Mg2Al2FeS6 (C2/m)

Mg2Al2FeS6 was modelled from Mg2Sc2MnS6 (C2/m) by replacing Sc by Al, then replacing Mn by Fe.

We optimised the atoms and lattice with plane-wave r2SCAN in VASP, keeping the symmetry. We then ran PBEsol+SOC (VASP) on the result. For comparison we relaxed it with PBEsol (VASP) and the machine-learned potential PET-OMat-S.

Computing times, on virtual CPUs of a shared Intel Xeon server
Method | k-points | One run
r2SCAN (VASP) | 6×6×6 | not given
r2SCAN (GPAW) | 6×6×6 | 19 min on 8 CPUs
PBEsol (VASP) | 6×6×6 | not given
PBEsol+SOC (VASP) | 6×6×6 | not given
SCAN (VASP) | 6×6×6 | not given
HSE06 (VASP) | 6×6×6 | not given
PET-OMat-S | n/a | under 1 s on 1 CPU
PBEsol+DMFT (w2dynamics) | 6×6×6 | not given
One run is the wall time to compute the 11-atom cell from scratch, at fixed geometry with those k-points, plus any analysis of its bands, orbitals and charges, which differs between methods. HSE06 (VASP) takes its exact exchange from every second k-point along each axis. DMFT's k-points and times are for primitive cells, which can have fewer atoms, and one run covers its bands and all the iterations of its loop.

The formation energy's elemental references include the S8 molecule. The density of states is a broadened average over interpolated bands, and can be 20% or more from the value at the Fermi level itself. The spins were started parallel, and another order may lie lower.

Formation energy (eV/atom): r2SCAN gives −1.203, PBEsol gives −1.028, PET-OMat-S gives −0.972
Spin moment per atom (μB): r2SCAN gives 0.36, PBEsol gives 0.36, PBEsol+SOC gives 0.36
Volume per atom (Å³): r2SCAN gives 17.55, PBEsol gives 17.23, PET-OMat-S gives 18.21
Bulk modulus (GPa): PET-OMat-S gives 76
Density of states within 0.4 eV of E_F (states/eV per atom): r2SCAN gives 0.24, PBEsol gives 0.36, PBEsol+SOC gives 0.34

It has no band gap in r2SCAN, and the states at the Fermi level are mainly Fe d. Dynamical mean-field theory (PBEsol+DMFT in w2dynamics; U = 6.6 eV and J = 0.82 eV on Fe d; a static U of 3 eV on S p) describes the paramagnet at 600 K. Such results depend on U and J, and a gap is typically 0.6 eV off. The paramagnet is an insulator, whose states are 90% Fe d just below the gap and 14% just above. It has a gap of about 1.1 eV and unscreened d moments of up to 3.8 μB.

At 0 K, PET-OMat-S finds no imaginary vibration at the zone centre.

{"space_group": "C2/m (No. 12)", "abc_angstrom": [6.114, 10.689, 6.255], "angles": [90, 109.2, 90], "sites": [["Mg", "4g", 0, 0.1635, 0], ["S", "4i", 0.2622, 0, 0.2768], ["S", "8j", 0.2561, 0.3242, 0.2689], ["Al", "4h", 0, 0.331, 0.5], ["Fe", "2c", 0, 0, 0.5]]}